Relaxed structures: YScInAl

Films of YScInAl with (110) faces were cut to different thicknesses. Each has the bulk's composition, and bare surfaces. The in-plane lattice was held at the bulk's, and all atoms relaxed.

YScInAl (F-43m), relaxed in r2SCAN+SOC:
{"group": "F-43m", "cell": {"a": 7.155}, "sites": [["Al", "4d", 0.25, 0.25, 0.75], ["In", "4c", 0.25, 0.25, 0.25], ["Sc", "4b", 0, 0, 0.5], ["Y", "4a", 0, 0, 0]]}

The (110) surface of YScInAl (F-43m), 5.0 Å film, relaxed in r2SCAN:
8
Lattice="7.1559 0 0 0 5.06 0 0 0 15.504" pbc="T T F"
Y 3.535 2.53 6.125
Sc 0.033 2.53 6.479
In 5.491 0 6.583
Al 1.675 0 6.734
Al 5.253 2.53 8.77
In 1.913 2.53 8.921
Sc 3.611 0 9.025
Y 7.113 0 9.379

The (110) surface of YScInAl (F-43m), 5.0 Å film, relaxed in PBEsol:
8
Lattice="7.0825 0 0 0 5.0081 0 0 0 15.504" pbc="T T F"
Y 3.501 2.504 6.135
Sc 0.031 2.504 6.462
In 5.425 0 6.613
Al 1.667 0 6.754
Al 5.208 2.504 8.75
In 1.883 2.504 8.891
Sc 3.572 0 9.042
Y 7.042 0 9.369

The (110) surface of YScInAl (F-43m), 5.0 Å film, relaxed in r2SCAN+SOC:
8
Lattice="7.1545 0 0 0 5.059 0 0 0 15.504" pbc="T T F"
Y 3.534 2.53 6.125
Sc 0.033 2.53 6.478
In 5.49 0 6.582
Al 1.675 0 6.73
Al 5.252 2.53 8.774
In 1.913 2.53 8.922
Sc 3.61 0 9.026
Y 7.111 0 9.379

The (110) surface of YScInAl (F-43m), 7.5 Å film, relaxed in r2SCAN:
12
Lattice="7.1559 0 0 0 5.06 0 0 0 18.008" pbc="T T F"
In 5.537 0 6.109
Y 3.627 2.53 6.282
Al 1.718 0 6.555
Sc 7.134 2.53 6.609
Sc 3.593 0 9.004
Y 6.984 0 9.004
In 1.893 2.53 9.004
Al 5.166 2.53 9.004
Sc 7.134 2.53 11.399
Al 1.718 0 11.453
Y 3.627 2.53 11.726
In 5.537 0 11.899

The (110) surface of YScInAl (F-43m), 7.5 Å film, relaxed in PBEsol:
12
Lattice="7.0825 0 0 0 5.0081 0 0 0 18.008" pbc="T T F"
In 5.439 0 6.198
Y 3.574 2.504 6.329
Al 1.719 0 6.591
Sc 7.061 2.504 6.638
Sc 3.574 0 9.004
Y 6.938 0 9.004
In 1.876 2.504 9.004
Al 5.144 2.504 9.004
Al 1.719 0 11.418
Sc 7.061 2.504 11.37
Y 3.574 2.504 11.679
In 5.439 0 11.81

The (110) surface of YScInAl (F-43m), 7.5 Å film, relaxed in r2SCAN+SOC:
12
Lattice="7.1545 0 0 0 5.059 0 0 0 18.008" pbc="T T F"
In 5.535 0 6.111
Y 3.626 2.53 6.282
Al 1.718 0 6.553
Sc 7.133 2.53 6.609
Sc 3.593 0 9.004
Y 6.984 0 9.004
In 1.894 2.53 9.004
Al 5.165 2.53 9.004
Sc 7.133 2.53 11.399
Al 1.718 0 11.455
Y 3.626 2.53 11.726
In 5.535 0 11.897

The (110) surface of YScInAl (F-43m), 10.0 Å film, relaxed in r2SCAN:
16
Lattice="7.1559 0 0 0 5.06 0 0 0 20.5121" pbc="T T F"
Sc 0.025 2.53 6.251
Y 3.56 2.53 6.338
In 5.555 0 6.487
Al 1.628 0 6.587
In 1.663 2.53 8.78
Al 5.465 2.53 8.781
Sc 3.588 0 8.956
Y 7.14 0 9.297
Y 3.562 2.53 11.215
Sc 0.01 2.53 11.556
Al 1.887 0 11.732
In 5.241 0 11.733
Al 5.206 2.53 13.925
In 1.977 2.53 14.025
Y 7.138 0 14.174
Sc 3.603 0 14.261

The (110) surface of YScInAl (F-43m), 10.0 Å film, relaxed in PBEsol:
16
Lattice="7.0825 0 0 0 5.0081 0 0 0 20.5121" pbc="T T F"
Sc 0.023 2.504 6.295
Y 3.524 2.504 6.363
In 5.485 0 6.547
Al 1.621 0 6.632
In 1.66 2.504 8.788
Al 5.397 2.504 8.788
Sc 3.55 0 8.992
Y 7.069 0 9.304
Y 3.528 2.504 11.208
Sc 0.009 2.504 11.52
Al 1.856 0 11.725
In 5.201 0 11.724
Al 5.162 2.504 13.88
In 1.944 2.504 13.965
Y 7.066 0 14.149
Sc 3.564 0 14.217

The (110) surface of YScInAl (F-43m), 10.0 Å film, relaxed in r2SCAN+SOC:
16
Lattice="7.1545 0 0 0 5.059 0 0 0 20.5121" pbc="T T F"
Sc 0.025 2.53 6.252
Y 3.559 2.53 6.338
In 5.553 0 6.489
Al 1.627 0 6.586
In 1.663 2.53 8.78
Al 5.464 2.53 8.781
Sc 3.587 0 8.957
Y 7.139 0 9.297
Y 3.562 2.53 11.215
Sc 0.01 2.53 11.555
Al 1.887 0 11.731
In 5.241 0 11.732
Al 5.205 2.53 13.926
In 1.976 2.53 14.023
Y 7.136 0 14.174
Sc 3.602 0 14.26

The (110) surface of YScInAl (F-43m), 12.5 Å film, relaxed in r2SCAN:
20
Lattice="7.1559 0 0 0 5.06 0 0 0 23.0161" pbc="T T F"
Y 3.552 2.53 6.245
In 5.506 0 6.363
Al 1.676 0 6.5
Sc 0.028 2.53 6.455
Sc 3.59 0 8.919
In 1.838 2.53 8.903
Al 5.315 2.53 8.878
Y 7.139 0 9.119
Al 1.862 0 11.508
In 5.26 0 11.508
Sc 0.001 2.53 11.508
Y 3.569 2.53 11.508
Y 7.139 0 13.897
Sc 3.59 0 14.097
In 1.838 2.53 14.113
Al 5.315 2.53 14.138
Al 1.676 0 16.516
Sc 0.028 2.53 16.561
In 5.506 0 16.653
Y 3.552 2.53 16.771

The (110) surface of YScInAl (F-43m), 12.5 Å film, relaxed in PBEsol:
20
Lattice="7.0825 0 0 0 5.0081 0 0 0 23.0161" pbc="T T F"
Y 3.514 2.504 6.317
In 5.443 0 6.434
Sc 0.029 2.504 6.501
Al 1.661 0 6.552
In 1.814 2.504 8.935
Al 5.267 2.504 8.905
Sc 3.553 0 8.951
Y 7.069 0 9.142
Al 1.84 0 11.508
In 5.21 0 11.508
Y 3.533 2.504 11.508
Sc 7.08 2.504 11.508
Y 7.069 0 13.874
Sc 3.553 0 14.065
In 1.814 2.504 14.081
Al 5.267 2.504 14.111
Al 1.661 0 16.464
Sc 0.029 2.504 16.515
In 5.443 0 16.582
Y 3.514 2.504 16.699

The (110) surface of YScInAl (F-43m), 12.5 Å film, relaxed in r2SCAN+SOC:
20
Lattice="7.1545 0 0 0 5.059 0 0 0 23.0161" pbc="T T F"
Y 3.551 2.53 6.245
In 5.505 0 6.367
Al 1.674 0 6.498
Sc 0.028 2.53 6.458
Sc 3.59 0 8.918
In 1.839 2.53 8.903
Al 5.314 2.53 8.878
Y 7.139 0 9.12
Al 1.862 0 11.508
In 5.259 0 11.508
Sc 0.001 2.53 11.508
Y 3.568 2.53 11.508
Y 7.139 0 13.896
Sc 3.59 0 14.098
In 1.839 2.53 14.113
Al 5.314 2.53 14.138
Al 1.674 0 16.518
In 5.505 0 16.649
Sc 0.028 2.53 16.558
Y 3.551 2.53 16.771
